Relaxed structures: H6AlO4I

In H6AlO4I, one I atom in 4 was replaced by S, Se or Te. All runs used one cell of 48 atoms, in which the atoms and the lattice relaxed.

H6AlO4I (C2/c), relaxed in HSE06:
{"group": "C2/c", "cell": {"a": 9.568, "b": 14.068, "c": 5.207, "beta": 121.73}, "sites": [["Al", "4e", 0, 0.0466, 0.25], ["H", "8f", 0.0871, 0.2053, 0.1182], ["H", "8f", 0.2216, 0.0699, 0.8081], ["H", "8f", 0.2431, 0.1421, 0.2913], ["I", "4e", 0, 0.3446, 0.75], ["O", "8f", 0.1223, 0.0372, 0.6666], ["O", "8f", 0.1368, 0.1544, 0.2674]]}

H6AlO4I (C2/c), relaxed in PBEsol:
{"group": "C2/c", "cell": {"a": 9.444, "b": 13.756, "c": 5.208, "beta": 122.41}, "sites": [["Al", "4e", 0, 0.048, 0.25], ["H", "8f", 0.0868, 0.2099, 0.1148], ["H", "8f", 0.2276, 0.0726, 0.8184], ["H", "8f", 0.2476, 0.1437, 0.291], ["I", "4e", 0, 0.3457, 0.75], ["O", "8f", 0.1256, 0.0379, 0.6708], ["O", "8f", 0.1396, 0.1581, 0.2724]]}

H6AlO4I (C2/c), relaxed in r2SCAN:
{"group": "C2/c", "cell": {"a": 9.58, "b": 13.8, "c": 5.192, "beta": 121.92}, "sites": [["Al", "4e", 0, 0.0476, 0.25], ["H", "8f", 0.0888, 0.2084, 0.12], ["H", "8f", 0.2223, 0.0713, 0.812], ["H", "8f", 0.2443, 0.1433, 0.2975], ["I", "4e", 0, 0.3476, 0.75], ["O", "8f", 0.1222, 0.0383, 0.6689], ["O", "8f", 0.138, 0.1569, 0.2728]]}

S substituting for I in H6AlO4I (C2/c), 1 in 4, spin-polarized, relaxed in HSE06:
{"group": "C2", "cell": {"a": 9.904, "b": 13.493, "c": 9.438, "beta": 114.95}, "sites": [["Al", "2a", 0, 0.422, 0], ["Al", "2b", 0, 0.9247, 0.5], ["Al", "4c", 0.2491, 0.8254, 0.7496], ["H", "4c", 0.016, 0.5194, 0.7733], ["H", "4c", 0.017, 0.0262, 0.2687], ["H", "4c", 0.0236, 0.3021, 0.8023], ["H", "4c", 0.0243, 0.8055, 0.2996], ["H", "4c", 0.0674, 0.5864, 0.1555], ["H", "4c", 0.07, 0.088, 0.6587], ["H", "4c", 0.1801, 0.6637, 0.5892], ["H", "4c", 0.1903, 0.1537, 0.1041], ["H", "4c", 0.2258, 0.9504, 0.9439], ["H", "4c", 0.226, 0.4454, 0.4497], ["H", "4c", 0.2347, 0.7233, 0.974], ["H", "4c", 0.236, 0.231, 0.481], ["I", "2b", 0, 0.52, 0.5], ["I", "4c", 0.2446, 0.7305, 0.2435], ["O", "4c", 0.005, 0.0361, 0.3654], ["O", "4c", 0.0065, 0.5336, 0.8699], ["O", "4c", 0.044, 0.836, 0.6656], ["O", "4c", 0.0456, 0.3349, 0.1666], ["O", "4c", 0.2055, 0.9158, 0.5858], ["O", "4c", 0.2063, 0.4116, 0.0815], ["O", "4c", 0.2429, 0.7108, 0.8764], ["O", "4c", 0.2448, 0.2159, 0.3844], ["S", "2a", 0, 0.042, 0]]}

S substituting for I in H6AlO4I (C2/c), 1 in 4, spin-polarized, relaxed in PBEsol:
{"group": "C2", "cell": {"a": 9.843, "b": 13.073, "c": 9.298, "beta": 114.2}, "sites": [["Al", "2a", 0, 0.4243, 0], ["Al", "2b", 0, 0.9262, 0.5], ["Al", "4c", 0.2498, 0.8234, 0.7493], ["H", "4c", 0.0139, 0.0297, 0.2614], ["H", "4c", 0.0149, 0.5233, 0.768], ["H", "4c", 0.0263, 0.8034, 0.2957], ["H", "4c", 0.0273, 0.299, 0.8018], ["H", "4c", 0.0705, 0.5935, 0.1575], ["H", "4c", 0.0739, 0.094, 0.661], ["H", "4c", 0.1781, 0.6573, 0.5873], ["H", "4c", 0.185, 0.1456, 0.1017], ["H", "4c", 0.2226, 0.9528, 0.9461], ["H", "4c", 0.2235, 0.4476, 0.4531], ["H", "4c", 0.2355, 0.7183, 0.9777], ["H", "4c", 0.2384, 0.2283, 0.4881], ["I", "2b", 0, 0.5158, 0.5], ["I", "4c", 0.2446, 0.7365, 0.2422], ["O", "4c", 0.0044, 0.0408, 0.363], ["O", "4c", 0.0072, 0.5394, 0.8687], ["O", "4c", 0.0439, 0.8338, 0.6671], ["O", "4c", 0.0446, 0.3344, 0.1687], ["O", "4c", 0.2058, 0.9169, 0.5831], ["O", "4c", 0.2071, 0.4126, 0.0797], ["O", "4c", 0.2435, 0.2109, 0.3866], ["O", "4c", 0.2444, 0.7048, 0.877], ["S", "2a", 0, 0.0409, 0]]}

S substituting for I in H6AlO4I (C2/c), 1 in 4, spin-polarized, relaxed in r2SCAN:
{"group": "C2", "cell": {"a": 9.893, "b": 13.214, "c": 9.429, "beta": 115.03}, "sites": [["Al", "2a", 0, 0.4231, 0], ["Al", "2b", 0, 0.9256, 0.5], ["Al", "4c", 0.2494, 0.8244, 0.7494], ["H", "4c", 0.0173, 0.5215, 0.7738], ["H", "4c", 0.0176, 0.0281, 0.2686], ["H", "4c", 0.0247, 0.3, 0.8038], ["H", "4c", 0.0248, 0.8037, 0.2999], ["H", "4c", 0.0666, 0.5904, 0.1554], ["H", "4c", 0.0697, 0.0916, 0.6591], ["H", "4c", 0.181, 0.6601, 0.5886], ["H", "4c", 0.1906, 0.1492, 0.1046], ["H", "4c", 0.2247, 0.9518, 0.9437], ["H", "4c", 0.2254, 0.447, 0.4497], ["H", "4c", 0.2335, 0.7207, 0.9728], ["H", "4c", 0.2352, 0.2295, 0.4815], ["I", "2b", 0, 0.5169, 0.5], ["I", "4c", 0.2445, 0.735, 0.2427], ["O", "4c", 0.0063, 0.0387, 0.366], ["O", "4c", 0.0083, 0.5366, 0.8709], ["O", "4c", 0.0437, 0.8344, 0.6647], ["O", "4c", 0.045, 0.3339, 0.1658], ["O", "4c", 0.2058, 0.9169, 0.5859], ["O", "4c", 0.2069, 0.4122, 0.0816], ["O", "4c", 0.2418, 0.7077, 0.8748], ["O", "4c", 0.243, 0.2133, 0.3842], ["S", "2a", 0, 0.0409, 0]]}

Se substituting for I in H6AlO4I (C2/c), 1 in 4, spin-polarized, relaxed in HSE06:
{"group": "C2", "cell": {"a": 9.857, "b": 13.653, "c": 9.483, "beta": 114.8}, "sites": [["Al", "2a", 0, 0.4213, 0], ["Al", "2b", 0, 0.9246, 0.5], ["Al", "4c", 0.2486, 0.8269, 0.7497], ["H", "4c", 0.0173, 0.5183, 0.7746], ["H", "4c", 0.0181, 0.0237, 0.2712], ["H", "4c", 0.0244, 0.3027, 0.8033], ["H", "4c", 0.0265, 0.8062, 0.3023], ["H", "4c", 0.0672, 0.5842, 0.1548], ["H", "4c", 0.0678, 0.0863, 0.6562], ["H", "4c", 0.1799, 0.6659, 0.5904], ["H", "4c", 0.1987, 0.1559, 0.1083], ["H", "4c", 0.2243, 0.4455, 0.4474], ["H", "4c", 0.2247, 0.95, 0.9431], ["H", "4c", 0.2332, 0.7264, 0.9745], ["H", "4c", 0.2338, 0.2318, 0.4778], ["I", "2b", 0, 0.5238, 0.5], ["I", "4c", 0.2469, 0.7276, 0.246], ["O", "4c", 0.0069, 0.5319, 0.8703], ["O", "4c", 0.007, 0.0346, 0.3678], ["O", "4c", 0.0427, 0.8373, 0.6647], ["O", "4c", 0.0451, 0.3352, 0.1656], ["O", "4c", 0.2064, 0.9151, 0.5862], ["O", "4c", 0.2069, 0.4113, 0.0819], ["O", "4c", 0.239, 0.7141, 0.876], ["O", "4c", 0.2449, 0.2176, 0.3827], ["Se", "2a", 0, 0.0332, 0]]}

Se substituting for I in H6AlO4I (C2/c), 1 in 4, spin-polarized, relaxed in PBEsol:
{"group": "C2", "cell": {"a": 9.784, "b": 13.21, "c": 9.352, "beta": 114.07}, "sites": [["Al", "2a", 0, 0.4234, 0], ["Al", "2b", 0, 0.9265, 0.5], ["Al", "4c", 0.2491, 0.8247, 0.7494], ["H", "4c", 0.0155, 0.0268, 0.2648], ["H", "4c", 0.0164, 0.5215, 0.7697], ["H", "4c", 0.0283, 0.2996, 0.8024], ["H", "4c", 0.029, 0.8039, 0.2991], ["H", "4c", 0.0698, 0.5911, 0.1568], ["H", "4c", 0.0716, 0.0926, 0.6587], ["H", "4c", 0.1779, 0.6596, 0.5879], ["H", "4c", 0.1944, 0.1475, 0.1063], ["H", "4c", 0.221, 0.9525, 0.9448], ["H", "4c", 0.2212, 0.4487, 0.4495], ["H", "4c", 0.2339, 0.7216, 0.978], ["H", "4c", 0.2361, 0.2297, 0.4848], ["I", "2b", 0, 0.519, 0.5], ["I", "4c", 0.2458, 0.7332, 0.244], ["O", "4c", 0.007, 0.0398, 0.3661], ["O", "4c", 0.0082, 0.5374, 0.8695], ["O", "4c", 0.0422, 0.8355, 0.666], ["O", "4c", 0.0439, 0.3343, 0.1674], ["O", "4c", 0.2072, 0.9165, 0.5843], ["O", "4c", 0.208, 0.4123, 0.0804], ["O", "4c", 0.2395, 0.708, 0.8762], ["O", "4c", 0.2431, 0.2127, 0.3848], ["Se", "2a", 0, 0.0321, 0]]}

Se substituting for I in H6AlO4I (C2/c), 1 in 4, spin-polarized, relaxed in r2SCAN:
{"group": "C2", "cell": {"a": 9.854, "b": 13.332, "c": 9.48, "beta": 114.97}, "sites": [["Al", "2a", 0, 0.4224, 0], ["Al", "2b", 0, 0.9259, 0.5], ["Al", "4c", 0.2488, 0.8256, 0.7494], ["H", "4c", 0.0185, 0.5201, 0.7752], ["H", "4c", 0.0186, 0.0257, 0.2713], ["H", "4c", 0.0254, 0.3003, 0.8047], ["H", "4c", 0.0268, 0.8046, 0.3024], ["H", "4c", 0.0662, 0.5885, 0.1551], ["H", "4c", 0.0678, 0.0904, 0.6569], ["H", "4c", 0.1806, 0.662, 0.5891], ["H", "4c", 0.1985, 0.1508, 0.1085], ["H", "4c", 0.2236, 0.9514, 0.9427], ["H", "4c", 0.2237, 0.4477, 0.4469], ["H", "4c", 0.2322, 0.7234, 0.9728], ["H", "4c", 0.2336, 0.2307, 0.4787], ["I", "2b", 0, 0.5194, 0.5], ["I", "4c", 0.2453, 0.7325, 0.2439], ["O", "4c", 0.0083, 0.0379, 0.3686], ["O", "4c", 0.0089, 0.5351, 0.8715], ["O", "4c", 0.0424, 0.8359, 0.6638], ["O", "4c", 0.0445, 0.3337, 0.1647], ["O", "4c", 0.2068, 0.9167, 0.5868], ["O", "4c", 0.2075, 0.4119, 0.0822], ["O", "4c", 0.2378, 0.7104, 0.874], ["O", "4c", 0.2431, 0.2148, 0.3828], ["Se", "2a", 0, 0.0322, 0]]}

Te substituting for I in H6AlO4I (C2/c), 1 in 4, spin-polarized, relaxed in HSE06:
{"group": "C2", "cell": {"a": 9.912, "b": 13.79, "c": 9.585, "beta": 115.26}, "sites": [["Al", "2a", 0, 0.4196, 0], ["Al", "2b", 0, 0.9254, 0.5], ["Al", "4c", 0.248, 0.8278, 0.7487], ["H", "4c", 0.0173, 0.5166, 0.7765], ["H", "4c", 0.018, 0.0227, 0.276], ["H", "4c", 0.0233, 0.3018, 0.8046], ["H", "4c", 0.0267, 0.8072, 0.306], ["H", "4c", 0.0672, 0.5816, 0.1542], ["H", "4c", 0.0672, 0.0857, 0.653], ["H", "4c", 0.1777, 0.6677, 0.5896], ["H", "4c", 0.2091, 0.1576, 0.1136], ["H", "4c", 0.2243, 0.4464, 0.4444], ["H", "4c", 0.2262, 0.9492, 0.9409], ["H", "4c", 0.2309, 0.7295, 0.9724], ["H", "4c", 0.2338, 0.2324, 0.4755], ["I", "2b", 0, 0.526, 0.5], ["I", "4c", 0.2466, 0.7257, 0.2461], ["O", "4c", 0.0064, 0.5296, 0.8709], ["O", "4c", 0.0076, 0.0347, 0.3718], ["O", "4c", 0.0425, 0.8394, 0.6635], ["O", "4c", 0.0455, 0.3341, 0.1648], ["O", "4c", 0.2058, 0.4106, 0.0834], ["O", "4c", 0.2065, 0.9152, 0.587], ["O", "4c", 0.234, 0.7172, 0.8737], ["O", "4c", 0.2472, 0.219, 0.3825], ["Te", "2a", 0, 0.025, 0]]}

Te substituting for I in H6AlO4I (C2/c), 1 in 4, spin-polarized, relaxed in PBEsol:
{"group": "C2", "cell": {"a": 9.881, "b": 13.236, "c": 9.46, "beta": 114.76}, "sites": [["Al", "2a", 0, 0.4212, 0], ["Al", "2b", 0, 0.9287, 0.5], ["Al", "4c", 0.2478, 0.8252, 0.7478], ["H", "4c", 0.0141, 0.5195, 0.7708], ["H", "4c", 0.0147, 0.0273, 0.2696], ["H", "4c", 0.0255, 0.2992, 0.8007], ["H", "4c", 0.0281, 0.8072, 0.3003], ["H", "4c", 0.0699, 0.5894, 0.1564], ["H", "4c", 0.0728, 0.094, 0.6575], ["H", "4c", 0.1734, 0.6599, 0.5854], ["H", "4c", 0.2059, 0.1474, 0.1126], ["H", "4c", 0.2224, 0.4478, 0.4498], ["H", "4c", 0.2238, 0.9512, 0.9438], ["H", "4c", 0.2327, 0.7245, 0.9753], ["H", "4c", 0.2401, 0.2295, 0.4849], ["I", "2b", 0, 0.5178, 0.5], ["I", "4c", 0.2425, 0.7342, 0.2419], ["O", "4c", 0.0068, 0.0421, 0.3696], ["O", "4c", 0.0068, 0.5353, 0.8697], ["O", "4c", 0.042, 0.8382, 0.6646], ["O", "4c", 0.0453, 0.3318, 0.1667], ["O", "4c", 0.2061, 0.411, 0.0814], ["O", "4c", 0.207, 0.918, 0.5857], ["O", "4c", 0.2331, 0.7098, 0.8727], ["O", "4c", 0.2485, 0.2133, 0.3867], ["Te", "2a", 0, 0.0208, 0]]}

Te substituting for I in H6AlO4I (C2/c), 1 in 4, spin-polarized, relaxed in r2SCAN:
{"group": "C2", "cell": {"a": 9.913, "b": 13.431, "c": 9.589, "beta": 115.51}, "sites": [["Al", "2a", 0, 0.4203, 0], ["Al", "2b", 0, 0.9275, 0.5], ["Al", "4c", 0.2476, 0.8263, 0.7482], ["H", "4c", 0.0189, 0.5179, 0.7776], ["H", "4c", 0.0192, 0.0255, 0.2766], ["H", "4c", 0.0238, 0.2999, 0.8045], ["H", "4c", 0.0274, 0.8071, 0.3053], ["H", "4c", 0.0665, 0.5856, 0.155], ["H", "4c", 0.0676, 0.0907, 0.6545], ["H", "4c", 0.1774, 0.6635, 0.5874], ["H", "4c", 0.2102, 0.1517, 0.1146], ["H", "4c", 0.2237, 0.4476, 0.4449], ["H", "4c", 0.2252, 0.9508, 0.9402], ["H", "4c", 0.2281, 0.7263, 0.9693], ["H", "4c", 0.2345, 0.231, 0.4769], ["I", "2b", 0, 0.5202, 0.5], ["I", "4c", 0.2441, 0.7313, 0.2434], ["O", "4c", 0.0084, 0.5325, 0.872], ["O", "4c", 0.0091, 0.039, 0.3725], ["O", "4c", 0.0416, 0.8385, 0.6623], ["O", "4c", 0.0454, 0.3321, 0.1642], ["O", "4c", 0.2063, 0.411, 0.0838], ["O", "4c", 0.2071, 0.9175, 0.5884], ["O", "4c", 0.2313, 0.713, 0.8707], ["O", "4c", 0.2467, 0.2161, 0.3835], ["Te", "2a", 0, 0.0224, 0]]}
